Relaxed structures: PdPt2Sb2

In PdPt2Sb2, every Sb atom was replaced by As, Pb or Bi. Each began in the structure of PdPt2Sb2, and the atoms and the lattice relaxed within its symmetry.

PdPt2Sb2 (R-3m), relaxed in MS1 (VASP):
{"group": "R-3m", "cell": {"a": 4.01, "c": 20.937}, "sites": [["Pd", "3a", 0, 0, 0], ["Pt", "6c", 0, 0, 0.1318], ["Sb", "6c", 0, 0, 0.4078]]}

PdPt2As2 (R-3m), relaxed in PBEsol (our DFT code):
{"group": "R-3m", "cell": {"a": 3.751, "c": 21.046}, "sites": [["As", "6c", 0, 0, 0.4066], ["Pd", "3a", 0, 0, 0], ["Pt", "6c", 0, 0, 0.1278]]}

PdPt2As2 (R-3m), relaxed in MS1 (VASP):
{"group": "R-3m", "cell": {"a": 3.754, "c": 20.921}, "sites": [["As", "6c", 0, 0, 0.4074], ["Pd", "3a", 0, 0, 0], ["Pt", "6c", 0, 0, 0.1281]]}

PdPt2As2 (R-3m), relaxed in HSE06 (our DFT code):
{"group": "R-3m", "cell": {"a": 3.752, "c": 21.215}, "sites": [["As", "6c", 0, 0, 0.4079], ["Pd", "3a", 0, 0, 0], ["Pt", "6c", 0, 0, 0.1276]]}

PdPt2Pb2 (R-3m), relaxed in PBEsol (our DFT code):
{"group": "R-3m", "cell": {"a": 4.225, "c": 20.041}, "sites": [["Pb", "6c", 0, 0, 0.4066], ["Pd", "3a", 0, 0, 0], ["Pt", "6c", 0, 0, 0.1393]]}

PdPt2Pb2 (R-3m), relaxed in MS1 (VASP):
{"group": "R-3m", "cell": {"a": 4.218, "c": 20.08}, "sites": [["Pb", "6c", 0, 0, 0.4072], ["Pd", "3a", 0, 0, 0], ["Pt", "6c", 0, 0, 0.1394]]}

PdPt2Pb2 (R-3m), relaxed in HSE06 (our DFT code):
{"group": "R-3m", "cell": {"a": 4.181, "c": 20.898}, "sites": [["Pb", "6c", 0, 0, 0.4083], ["Pd", "3a", 0, 0, 0], ["Pt", "6c", 0, 0, 0.1373]]}

PdPt2Bi2 (R-3m), relaxed in PBEsol (our DFT code):
{"group": "R-3m", "cell": {"a": 4.191, "c": 20.612}, "sites": [["Bi", "6c", 0, 0, 0.4076], ["Pd", "3a", 0, 0, 0], ["Pt", "6c", 0, 0, 0.1362]]}

PdPt2Bi2 (R-3m), relaxed in MS1 (VASP):
{"group": "R-3m", "cell": {"a": 4.179, "c": 20.686}, "sites": [["Bi", "6c", 0, 0, 0.4081], ["Pd", "3a", 0, 0, 0], ["Pt", "6c", 0, 0, 0.136]]}

PdPt2Bi2 (R-3m), relaxed in HISS (our DFT code):
{"group": "R-3m", "cell": {"a": 4.168, "c": 20.961}, "sites": [["Bi", "6c", 0, 0, 0.4098], ["Pd", "3a", 0, 0, 0], ["Pt", "6c", 0, 0, 0.135]]}

PdPt2Bi2 (R-3m), relaxed in HSE06 (our DFT code):
{"group": "R-3m", "cell": {"a": 4.185, "c": 20.943}, "sites": [["Bi", "6c", 0, 0, 0.4092], ["Pd", "3a", 0, 0, 0], ["Pt", "6c", 0, 0, 0.1351]]}

PdPt2As2 (R-3m), held on the lattice of PdPt2Sb2, relaxed in r2SCAN (our DFT code):
{"group": "R-3m", "cell": {"a": 4.028, "c": 21.285}, "sites": [["As", "6c", 0, 0, 0.4141], ["Pd", "3a", 0, 0, 0], ["Pt", "6c", 0, 0, 0.1285]]}

PdPt2As2 (R-3m), held on the lattice of PdPt2Sb2, relaxed in PBEsol (our DFT code):
{"group": "R-3m", "cell": {"a": 4.016, "c": 20.968}, "sites": [["As", "6c", 0, 0, 0.4132], ["Pd", "3a", 0, 0, 0], ["Pt", "6c", 0, 0, 0.129]]}

PdPt2As2 (R-3m), held on the lattice of PdPt2Sb2, relaxed in MS1 (VASP):
{"group": "R-3m", "cell": {"a": 4.011, "c": 20.936}, "sites": [["As", "6c", 0, 0, 0.4142], ["Pd", "3a", 0, 0, 0], ["Pt", "6c", 0, 0, 0.1293]]}

PdPt2As2 (R-3m), held on the lattice of PdPt2Sb2, relaxed in HSE06 (our DFT code):
{"group": "R-3m", "cell": {"a": 4.019, "c": 21.15}, "sites": [["As", "6c", 0, 0, 0.4168], ["Pd", "3a", 0, 0, 0], ["Pt", "6c", 0, 0, 0.1292]]}
